Relaxed structures: SbSe

Sheets with different numbers of (100) layers were taken from layered SbSe, stacked as in the bulk. Each sheet stands free in vacuum, and its atoms and in-plane lattice relaxed.

SbSe (C2/m), relaxed in r2SCAN+D3(BJ) (VASP):
{"group": "C2/m", "cell": {"a": 14.285, "b": 3.932, "c": 4.208, "beta": 98.42}, "sites": [["Sb", "4i", 0.1021, 0, 0.1076], ["Se", "4i", 0.138, 0.5, 0.7173]]}

SbSe (C2/m), relaxed in rev-vdW-DF2 (Quantum ESPRESSO):
{"group": "C2/m", "cell": {"a": 14.306, "b": 3.978, "c": 4.159, "beta": 99.46}, "sites": [["Sb", "4i", 0.1041, 0, 0.1026], ["Se", "4i", 0.1401, 0.5, 0.6982]]}

SbSe (C2/m), relaxed in LDA (VASP):
{"group": "C2/m", "cell": {"a": 14.057, "b": 3.949, "c": 3.961, "beta": 102.91}, "sites": [["Sb", "4i", 0.1072, 0, 0.1077], ["Se", "4i", 0.1409, 0.5, 0.6729]]}

A sheet of SbSe (C2/m), 1 layer, relaxed in r2SCAN+D3(BJ) (VASP):
4
Lattice="3.927 0 0 0 4.2139 0 0 0 16.9456" pbc="T T F"
Se 1.964 2.706 6.514
Sb 0 0.206 7.033
Sb 0 4.008 9.913
Se 1.964 1.507 10.432

A sheet of SbSe (C2/m), 1 layer, relaxed in rev-vdW-DF2 (Quantum ESPRESSO):
4
Lattice="3.9633 0 0 0 4.1514 0 0 0 16.9456" pbc="T T F"
Se 1.982 2.559 6.487
Sb 0 0.163 7.018
Sb 0 3.988 9.927
Se 1.982 1.592 10.459

A sheet of SbSe (C2/m), 2 layers, relaxed in r2SCAN+D3(BJ) (VASP):
8
Lattice="3.9296 0 0 0 4.2073 0 0 0 23.9642" pbc="T T F"
Se 1.965 2.772 6.473
Sb 0 0.28 6.992
Sb 0 4.057 9.879
Se 1.965 1.57 10.382
Se 0 3.944 13.582
Sb 1.965 1.457 14.085
Sb 1.965 1.027 16.972
Se 0 2.742 17.491

A sheet of SbSe (C2/m), 2 layers, relaxed in rev-vdW-DF2 (Quantum ESPRESSO):
8
Lattice="3.968 0 0 0 4.1517 0 0 0 23.9642" pbc="T T F"
Se 1.984 2.579 6.442
Sb 0 0.182 6.982
Sb 0 3.996 9.906
Se 1.984 1.618 10.413
Se 0 3.824 13.551
Sb 1.984 1.445 14.058
Sb 1.984 1.108 16.982
Se 0 2.862 17.522

A sheet of SbSe (C2/m), 3 layers, relaxed in r2SCAN+D3(BJ) (VASP):
12
Lattice="3.9306 0 0 0 4.2023 0 0 0 30.9829" pbc="T T F"
Se 1.965 2.845 6.446
Sb 0 0.358 6.965
Sb 0 4.132 9.852
Se 1.965 1.649 10.353
Se 0 4.009 13.543
Sb 1.965 1.529 14.045
Sb 1.965 1.081 16.938
Se 0 2.804 17.44
Se 1.965 0.961 20.63
Sb 0 2.681 21.131
Sb 0 2.253 24.018
Se 1.965 3.968 24.537

A sheet of SbSe (C2/m), 3 layers, relaxed in rev-vdW-DF2 (Quantum ESPRESSO):
12
Lattice="3.9691 0 0 0 4.1584 0 0 0 30.9829" pbc="T T F"
Se 1.985 2.699 6.415
Sb 0 0.292 6.957
Sb 0 4.096 9.88
Se 1.985 1.707 10.387
Se 0 3.866 13.506
Sb 1.985 1.476 14.024
Sb 1.985 1.107 16.959
Se 0 2.876 17.477
Se 1.985 0.876 20.596
Sb 0 2.646 21.103
Sb 0 2.292 24.026
Se 1.985 4.042 24.568
